Relaxed structures: In2GaAlSb4

A uniaxial stress strained In2GaAlSb4 along [010]. Positive strain is tensile. Indices refer to the conventional cell of the ordered crystal (Pmm2). On the tetragonal axes of the simpler crystal in which Al and Ga aren't told apart, [010] is of the type <100>. The atoms and the rest of the lattice relaxed, so that the only stress is the imposed one.

In2GaAlSb4 (Pmm2), relaxed in r2SCAN (VASP):
{"group": "Pmm2", "cell": {"a": 4.492, "b": 8.984, "c": 6.361}, "sites": [["Al", "1b", 0, 0.5, 0.0007], ["Ga", "1a", 0, 0, 0.9994], ["In", "2h", 0.5, 0.2491, 0.5], ["Sb", "1c", 0.5, 0, 0.2319], ["Sb", "1d", 0.5, 0.5, 0.2342], ["Sb", "2g", 0, 0.2492, 0.7669]]}

In2GaAlSb4 (Pmm2), -3% uniaxial strain along [010], relaxed in r2SCAN (VASP):
{"group": "Pmm2", "cell": {"a": 4.497, "b": 8.714, "c": 6.45}, "sites": [["Al", "1b", 0, 0.5, 0.0032], ["Ga", "1a", 0, 0, 0.0011], ["In", "2h", 0.5, 0.249, 0.5027], ["Sb", "1c", 0.5, 0, 0.2293], ["Sb", "1d", 0.5, 0.5, 0.232], ["Sb", "2g", 0, 0.2494, 0.7645]]}

In2GaAlSb4 (Pmm2), -3% uniaxial strain along [010], relaxed in PBEsol (VASP):
{"group": "Pmm2", "cell": {"a": 4.488, "b": 8.683, "c": 6.42}, "sites": [["Al", "1b", 0, 0.5, 0.0034], ["Ga", "1a", 0, 0, 0.0018], ["In", "2h", 0.5, 0.2487, 0.5031], ["Sb", "1c", 0.5, 0, 0.2288], ["Sb", "1d", 0.5, 0.5, 0.2324], ["Sb", "2g", 0, 0.249, 0.7637]]}

In2GaAlSb4 (Pmm2), -1.5% uniaxial strain along [010], relaxed in r2SCAN (VASP):
{"group": "Pmm2", "cell": {"a": 4.494, "b": 8.849, "c": 6.406}, "sites": [["Al", "1b", 0, 0.5, 0.002], ["Ga", "1a", 0, 0, 0.0002], ["In", "2h", 0.5, 0.249, 0.5014], ["Sb", "1c", 0.5, 0, 0.2306], ["Sb", "1d", 0.5, 0.5, 0.2331], ["Sb", "2g", 0, 0.2493, 0.7657]]}

In2GaAlSb4 (Pmm2), -1.5% uniaxial strain along [010], relaxed in PBEsol (VASP):
{"group": "Pmm2", "cell": {"a": 4.481, "b": 8.817, "c": 6.37}, "sites": [["Al", "1b", 0, 0.5, 0.002], ["Ga", "1a", 0, 0, 0.0005], ["In", "2h", 0.5, 0.2488, 0.5015], ["Sb", "1c", 0.5, 0, 0.2303], ["Sb", "1d", 0.5, 0.5, 0.2338], ["Sb", "2g", 0, 0.2489, 0.7652]]}

In2GaAlSb4 (Pmm2), +1.5% uniaxial strain along [010], relaxed in r2SCAN (VASP):
{"group": "Pmm2", "cell": {"a": 4.49, "b": 9.119, "c": 6.315}, "sites": [["Al", "1b", 0, 0.5, 0.9995], ["Ga", "1a", 0, 0, 0.9986], ["In", "2h", 0.5, 0.2493, 0.4987], ["Sb", "1c", 0.5, 0, 0.2332], ["Sb", "1d", 0.5, 0.5, 0.2351], ["Sb", "2g", 0, 0.2492, 0.7681]]}

In2GaAlSb4 (Pmm2), +1.5% uniaxial strain along [010], relaxed in PBEsol (VASP):
{"group": "Pmm2", "cell": {"a": 4.473, "b": 9.086, "c": 6.281}, "sites": [["Al", "1b", 0, 0.5, 0.9989], ["Ga", "1a", 0, 0, 0.9987], ["In", "2h", 0.5, 0.2492, 0.4985], ["Sb", "1c", 0.5, 0, 0.2334], ["Sb", "1d", 0.5, 0.5, 0.2359], ["Sb", "2g", 0, 0.2487, 0.7681]]}

In2GaAlSb4 (Pmm2), +3% uniaxial strain along [010], relaxed in r2SCAN (VASP):
{"group": "Pmm2", "cell": {"a": 4.489, "b": 9.253, "c": 6.267}, "sites": [["Al", "1b", 0, 0.5, 0.9983], ["Ga", "1a", 0, 0, 0.9977], ["In", "2h", 0.5, 0.2494, 0.4974], ["Sb", "1c", 0.5, 0, 0.2344], ["Sb", "1d", 0.5, 0.5, 0.236], ["Sb", "2g", 0, 0.2491, 0.7693]]}

In2GaAlSb4 (Pmm2), +3% uniaxial strain along [010], relaxed in PBEsol (VASP):
{"group": "Pmm2", "cell": {"a": 4.47, "b": 9.22, "c": 6.234}, "sites": [["Al", "1b", 0, 0.5, 0.9976], ["Ga", "1a", 0, 0, 0.9978], ["In", "2h", 0.5, 0.2493, 0.497], ["Sb", "1c", 0.5, 0, 0.2347], ["Sb", "1d", 0.5, 0.5, 0.2369], ["Sb", "2g", 0, 0.2486, 0.7695]]}

In2GaAlSb4 (Pmm2), +3% uniaxial strain along [010], other dimensions held, relaxed in r2SCAN (VASP):
{"group": "Pmm2", "cell": {"a": 4.491, "b": 9.253, "c": 6.362}, "sites": [["Al", "1b", 0, 0.5, 0.9984], ["Ga", "1a", 0, 0, 0.9981], ["In", "2h", 0.5, 0.2494, 0.4976], ["Sb", "1c", 0.5, 0, 0.2346], ["Sb", "1d", 0.5, 0.5, 0.2361], ["Sb", "2g", 0, 0.2492, 0.7688]]}

In2GaAlSb4 (Pmm2), +3% uniaxial strain along [010], other dimensions held, relaxed in PBEsol (VASP):
{"group": "Pmm2", "cell": {"a": 4.475, "b": 9.22, "c": 6.318}, "sites": [["Al", "1b", 0, 0.5, 0.998], ["Ga", "1a", 0, 0, 0.9978], ["In", "2h", 0.5, 0.2492, 0.4972], ["Sb", "1c", 0.5, 0, 0.2347], ["Sb", "1d", 0.5, 0.5, 0.2371], ["Sb", "2g", 0, 0.2487, 0.769]]}
